Relaxed structures: Sc6NbO12

One point defect at a time was put into Sc6NbO12: O vacancy (4-fold site); Sc vacancy; Nb-on-Sc antisite. The perfect cell has 38 atoms. Its lattice was held, and the atoms relaxed.

Sc6NbO12 (R-3), relaxed in r2SCAN:
{"group": "R-3", "cell": {"a": 9.281, "c": 8.729}, "sites": [["Nb", "3a", 0, 0, 0], ["O", "18f", 0.0259, 0.2147, 0.394], ["O", "18f", 0.0262, 0.1934, 0.8802], ["Sc", "18f", 0.0352, 0.2516, 0.642]]}

Sc6NbO12 (R-3), relaxed in PBEsol:
{"group": "R-3", "cell": {"a": 9.231, "c": 8.69}, "sites": [["Nb", "3a", 0, 0, 0], ["O", "18f", 0.0266, 0.2149, 0.3943], ["O", "18f", 0.0274, 0.1944, 0.8799], ["Sc", "18f", 0.0358, 0.2526, 0.6414]]}

A neutral O vacancy (4-fold site) in Sc6NbO12 (R-3), 38-atom cell, relaxed in r2SCAN:
37
Lattice="4.6405 -2.6792 5.8195 -4.6405 -2.6792 5.8195 0 -5.3584 -5.8195" pbc="T T T"
O -1.171 -6.928 -2.352
O 1.831 -5.561 -2.434
O -1.778 -4.97 -0.695
O 1.061 -3.766 -0.741
O 0.745 -7.042 -0.473
Sc 2.119 -5.575 -0.286
Sc -1.379 -7.032 -0.205
Sc -0.765 -3.229 0.006
O -3.564 -6.667 0.908
O 0.571 -1.613 1.031
O 3.008 -7.967 1.118
O -1.067 -6.63 1.907
O -0.568 -3.847 1.916
O 1.896 -5.709 2.072
Sc 3.305 -4.254 2.623
Sc -0.884 -8.689 2.684
Sc -2.467 -3.033 2.765
Sc -2.928 -6.285 2.954
Nb 0.121 -5.355 2.997
Sc 2.334 -7.859 3.084
Sc 0.792 -2.01 3.143
O 0.549 -7.006 3.96
O -1.566 -5.084 3.967
O 1.049 -3.999 4.011
O 3.693 -4.139 4.687
O -0.816 -9.28 4.754
O -2.974 -2.973 4.809
Nb 4.597 -2.701 5.774
Sc 0.842 -7.324 6.034
Sc -2.236 -4.978 5.97
Sc 1.273 -3.609 6.087
O -1.151 -6.836 6.302
O 1.875 -5.563 6.446
O -0.79 -3.564 6.372
O 0.717 -7.225 8.239
O -1.941 -5.117 8.152
O 1.06 -3.889 8.272

A neutral O vacancy (4-fold site) in Sc6NbO12 (R-3), 38-atom cell, relaxed in PBEsol:
37
Lattice="4.6156 -2.6648 5.7936 -4.6156 -2.6648 5.7936 0 -5.3296 -5.7936" pbc="T T T"
O 1.817 -5.533 -2.423
O -1.168 -6.885 -2.34
O -1.77 -4.941 -0.688
O 1.057 -3.745 -0.743
O 0.735 -7.005 -0.474
Sc 2.109 -5.545 -0.292
Sc -1.383 -6.998 -0.207
Sc -0.763 -3.21 0.003
O -3.533 -6.631 0.903
O 0.564 -1.608 1.031
O 2.988 -7.92 1.116
O -1.062 -6.594 1.896
O -0.565 -3.816 1.911
O 1.887 -5.686 2.056
Sc 3.28 -4.234 2.607
Sc -0.88 -8.636 2.669
Sc -2.449 -3.017 2.747
Sc -2.91 -6.247 2.944
Nb 0.123 -5.328 2.982
Sc 2.318 -7.815 3.074
Sc 0.787 -2.008 3.138
O 0.544 -6.976 3.945
O -1.556 -5.054 3.954
O 1.061 -3.977 3.994
O -0.812 -9.224 4.729
O 3.678 -4.118 4.662
O -2.95 -2.964 4.787
Nb 4.571 -2.69 5.747
Sc -2.229 -4.95 5.949
Sc 0.84 -7.29 6.013
Sc 1.268 -3.584 6.066
O -1.148 -6.798 6.275
O -0.783 -3.544 6.345
O 1.864 -5.534 6.417
O -1.931 -5.085 8.112
O 0.709 -7.187 8.202
O 1.056 -3.873 8.235

A neutral Sc vacancy in Sc6NbO12 (R-3), 38-atom cell, relaxed in r2SCAN:
37
Lattice="4.6405 -2.6792 5.8195 -4.6405 -2.6792 5.8195 0 -5.3584 -5.8195" pbc="T T T"
O -0.561 -3.562 -2.764
O -1.076 -6.755 -2.376
O 1.896 -5.556 -2.245
O -2.059 -5.133 -0.678
O 0.714 -7.239 -0.552
Sc -1.361 -6.954 -0.223
Sc 2.21 -6.051 -0.137
O 1.799 -4.019 -0.026
Nb -0.03 -0.128 -0.021
O 2.894 -7.907 0.887
O -3.544 -6.696 0.959
O 0.727 -1.384 1.167
O -1.113 -6.598 1.853
O 1.635 -5.743 1.916
O -0.491 -3.617 2.142
Sc -0.789 -8.646 2.777
Sc 3.074 -4.407 2.823
Sc -3.182 -6.415 2.922
Nb -0.053 -5.323 2.868
Sc -2.32 -2.892 2.855
Sc 2.5 -7.633 3.104
Sc 0.824 -2.099 3.126
O 0.44 -6.963 3.878
O -1.834 -5.073 3.871
O 1.236 -4.221 4.048
O 3.97 -3.978 4.558
O -0.585 -9.141 4.846
O -2.832 -2.902 4.847
Sc 0.723 -7.641 5.744
Sc -2.246 -4.712 5.983
Sc 1.202 -3.71 6.119
O -1.466 -6.791 6.237
O -0.763 -3.54 6.459
O 1.303 -5.869 6.687
O 0.707 -6.707 7.752
O -1.878 -5.121 8.232
O 1.172 -3.811 8.245

A neutral Sc vacancy in Sc6NbO12 (R-3), 38-atom cell, relaxed in PBEsol:
37
Lattice="4.6156 -2.6648 5.7936 -4.6156 -2.6648 5.7936 0 -5.3296 -5.7936" pbc="T T T"
O -0.555 -3.537 -2.772
O -1.073 -6.712 -2.361
O 1.881 -5.526 -2.226
O -2.034 -5.09 -0.673
O 0.701 -7.202 -0.546
Sc -1.371 -6.916 -0.22
Sc 2.199 -6.025 -0.135
O 1.795 -3.999 -0.019
Nb -0.03 -0.126 -0.023
O 2.871 -7.861 0.884
O -3.49 -6.672 0.934
O 0.711 -1.382 1.173
O -1.105 -6.572 1.85
O 1.622 -5.711 1.903
O -0.492 -3.59 2.133
Sc -0.787 -8.589 2.764
Sc 3.054 -4.388 2.8
Sc -2.305 -2.867 2.838
Sc -3.167 -6.382 2.897
Nb -0.059 -5.293 2.867
Sc 2.485 -7.58 3.093
Sc 0.82 -2.096 3.123
O 0.451 -6.933 3.861
O -1.826 -5.063 3.861
O 1.234 -4.193 4.031
O 3.947 -3.958 4.528
O -0.582 -9.088 4.823
O -2.814 -2.907 4.819
Sc 0.727 -7.607 5.721
Sc -2.243 -4.68 5.965
Sc 1.195 -3.685 6.096
O -1.456 -6.748 6.215
O -0.759 -3.517 6.435
O 1.292 -5.838 6.658
O 0.702 -6.674 7.707
O -1.868 -5.086 8.191
O 1.166 -3.792 8.209

A neutral Nb-on-Sc antisite in Sc6NbO12 (R-3), 38-atom cell, relaxed in r2SCAN:
38
Lattice="4.6405 -2.6792 5.8195 -4.6405 -2.6792 5.8195 0 -5.3584 -5.8195" pbc="T T T"
O -1.129 -6.879 -2.386
O 1.896 -5.527 -2.318
O -0.749 -3.653 -2.329
O 0.739 -7.077 -0.51
O -1.825 -5.074 -0.525
O 1.02 -3.797 -0.454
Nb -0.859 -3.37 -0.257
Sc -1.321 -7.11 -0.218
Sc 2.218 -5.725 -0.179
Nb -4.582 -8.007 0.041
O 2.95 -7.811 0.99
O -3.619 -6.677 1.047
O 0.67 -1.516 1.085
O -0.682 -3.851 1.71
O -1.048 -6.681 1.866
O 1.693 -5.579 1.888
Sc -0.838 -8.681 2.705
Sc 3.304 -4.405 2.675
Sc -2.467 -2.962 2.693
Nb 0.017 -5.391 2.929
Sc 2.456 -7.774 3.045
Sc -3.236 -6.275 3.114
Sc 0.86 -1.969 3.164
O 0.657 -6.925 3.945
O 0.965 -3.987 3.934
O -1.669 -5.139 3.962
O -0.645 -9.21 4.764
O 3.651 -4.2 4.836
O -2.993 -2.885 4.758
Sc 0.798 -7.373 6.046
Sc 1.289 -3.603 6.027
Sc -2.166 -5.049 6.071
O -1.137 -6.881 6.327
O 1.921 -5.568 6.298
O -0.784 -3.608 6.349
O 0.754 -7.085 8.177
O -1.868 -5.149 8.227
O 1.117 -3.848 8.167

A neutral Nb-on-Sc antisite in Sc6NbO12 (R-3), 38-atom cell, relaxed in PBEsol:
38
Lattice="4.6156 -2.6648 5.7936 -4.6156 -2.6648 5.7936 0 -5.3296 -5.7936" pbc="T T T"
O -1.128 -6.817 -2.364
O 1.86 -5.525 -2.343
O -0.727 -3.602 -2.299
O 0.73 -7.04 -0.512
O -1.775 -5.011 -0.493
O 1.041 -3.832 -0.46
Sc -1.322 -7.053 -0.211
Sc 2.207 -5.702 -0.192
Nb -0.8 -3.278 -0.229
Nb -4.576 -7.952 0.021
O 2.94 -7.748 1.007
O -3.598 -6.637 1.031
O 0.564 -1.63 0.996
O -0.672 -3.834 1.745
O -1.054 -6.656 1.871
O 1.686 -5.561 1.881
Sc 3.29 -4.39 2.639
Sc -0.854 -8.645 2.659
Sc -2.443 -2.927 2.693
Nb 0.016 -5.36 2.928
Sc 2.439 -7.702 3.067
Sc -3.209 -6.251 3.095
Sc 0.832 -1.989 3.138
O 0.959 -3.969 3.941
O 0.663 -6.891 3.958
O -1.667 -5.129 3.959
O -0.676 -9.218 4.69
O 3.611 -4.134 4.777
O -2.956 -2.874 4.754
Sc 0.848 -7.295 6.046
Sc -2.163 -5.037 6.032
Sc 1.284 -3.562 6.02
O -1.111 -6.863 6.29
O 1.947 -5.507 6.295
O -0.781 -3.59 6.32
O 0.764 -7.037 8.144
O -1.894 -5.13 8.148
O 1.111 -3.813 8.142
